Crystal record: Cd8S3Se3Te2 (P4mm)

Cd8S3Se3Te2 was built from Ge8S3Se3Te2 (Pm; itself made from GeSe by substitution) by replacing Ge by Cd.

Method
rev-vdW-DF2: plane-wave DFT (VASP), gave the structure

Computing times, on virtual CPUs of a shared server
Method | k-points | One run
rev-vdW-DF2 (VASP) | 6×7×1 | 3 min on 8 CPUs
revTPSS (VASP) | 6×7×1 | 18 min on 4 CPUs
One run is the wall time to compute the 16-atom cell from scratch, at fixed geometry with those k-points, plus any analysis of its bands, orbitals and charges, which differs between methods.

An atom moved by 1.1 Å as the cell relaxed, so its bonds may not be those that it was built with. The density of states is a broadened average over interpolated bands, and can be 20% or more from the value at the Fermi level itself. The formation energy's elemental references include the S8 molecule.

Structure
The crystal is tetragonal (P4mm). Its primitive cell in POSCAR format:
Cd8S3Se3Te2
1.0
4.023 0 -0.0001
0 4.023 0
0.0009 0 23.4096
S Cd Se Te
3 8 3 2
Direct
0.75 0 0.0494
0.25 0.5 0.9347
0.25 0.5 0.6993
0.25 0.5 0.0462
0.75 0 0.4278
0.75 0 0.1616
0.25 0.5 0.3141
0.25 0.5 0.584
0.75 0 0.9336
0.75 0 0.695
0.25 0.5 0.8142
0.75 0 0.3113
0.75 0 0.5782
0.75 0 0.8164
0.25 0.5 0.4516
0.25 0.5 0.1826

Properties
Formation energy (eV/atom): rev-vdW-DF2 gives −0.451
Volume per atom (Å³): rev-vdW-DF2 gives 23.68
Density of states within 0.4 eV of E_F (states/eV per atom): rev-vdW-DF2 gives 0.18

It has no band gap in rev-vdW-DF2, and the states at the Fermi level are mainly Te p, Se p and Cd s.